Magnetic moments of Mg2CoGe2O7 (P-421m)

The starting structure is that of Ca2CoSi2O7 (P-421m), with Si replaced by Ge, and Ca replaced by Mg.

VASP relaxed the atoms and the lattice in PBE+U, with PBE PAW potentials (O, Mg, Co, Ge_d), a 520 eV cutoff, Gaussian smearing of 0.05 eV, U = 3.32 eV on Co d and 3×3×5 k-points along the computed cell's own vectors. r2SCAN was run once at that geometry, with no U, from the same starting spins. The spins are collinear and spin–orbit coupling is left out, so no moment has an orbital part. An atom's moment is the part within a sphere round it, so the atoms' moments needn't add up to the cell's. In a test, such moments on V to Ni lay typically 0.2 to 0.4 μB from measured ordered moments. In a test, a search of spin orders like the one below ended with antiparallel spins for three in four known antiferromagnets, and with parallel ones for seven in eight ferromagnets.

Computing times, on virtual CPUs of a shared server
Method | k-points | Work | Runs | Total CPU time
PBE+U (VASP) | 3×3×5 | 1 cell of 24 atoms, relaxed | 5 | 62 min
r2SCAN (VASP) | 3×3×5 | 1 cell of 24 atoms, fixed geometry | 1 | 44 min
A total includes any relaxation, mostly from another method's geometry, and further runs for band edges, spin states, other properties or references, whose cells and meshes can differ.

A machine-learned potential finds that the relaxed structure, once disturbed, distorts and gains about 100 meV per atom or more. The PBE+U formation energy is against the pure elements, each relaxed by the same method but with no U on Co. It includes the fitted corrections of Wang et al. (2021) that the Materials Project uses: −0.687 eV for each O and −1.638 eV for each Co. In a test on known compounds, such values lay typically 0.05 eV per atom from measured enthalpies, and over 0.18 in one case of ten. It doesn't show whether the crystal is stable against other compounds.

The crystal is tetragonal (P-421m). Its 24-atom cell in extended XYZ format, in Å:
24
Lattice="7.8192 0 0 0 7.8192 0 0 0 5.1036" pbc="T T T"
O 0 3.91 3.89
O 3.91 0 1.213
O 1.238 2.671 1.285
O 2.671 6.581 3.818
O 6.581 5.148 1.285
O 5.148 1.238 3.818
O 0.741 1.267 3.783
O 1.267 7.078 1.321
O 7.078 6.552 3.783
O 6.552 0.741 1.321
O 4.651 2.642 1.321
O 5.177 4.651 3.783
O 3.168 5.177 1.321
O 2.642 3.168 3.783
Mg 2.391 1.518 2.454
Mg 1.518 5.428 2.649
Mg 5.428 6.301 2.454
Mg 6.301 2.391 2.649
Co 0 0 0
Co 3.91 3.91 0
Ge 1.172 2.737 4.67
Ge 2.737 6.647 0.434
Ge 6.647 5.082 4.67
Ge 5.082 1.172 0.434

Spin moments in μB, in the same order of atoms:
PBE+U: 0.00 0.00 0.00 0.00 0.00 0.00 0.04 0.04 0.04 0.04 −0.04 −0.04 −0.04 −0.04 0.00 0.00 0.00 0.00 2.70 −2.70 0.00 0.00 0.00 0.00
r2SCAN: 0.00 0.00 0.00 0.00 0.00 0.00 0.05 0.05 0.05 0.05 −0.05 −0.05 −0.05 −0.05 0.00 0.00 0.00 0.00 2.65 −2.65 0.00 0.00 0.00 0.00

Net spin moment of the 24-atom cell: PBE+U gives 0.00 μB, r2SCAN gives 0.00 μB
Formation energy: PBE+U gives −2.141 eV/atom
Volume: PBE+U gives 13.00 Å³ per atom

In PBE+U the state given has antiparallel spins that cancel, and a gap at the computed k-points. Its spins started with sizes of 4 μB on Co. The crystal was first relaxed from a start with parallel spins, and one other pattern of signs was then tried at that geometry. That lay 3 meV per atom of Co below the first state, so it was relaxed in its turn and is the one given. The first had parallel spins, with a net moment of 6.00 μB for this cell. So small a difference leaves the true order open. The relaxation kept the symmetry of the atoms and their starting spins. Any distortions of under 0.02 Å were then averaged out.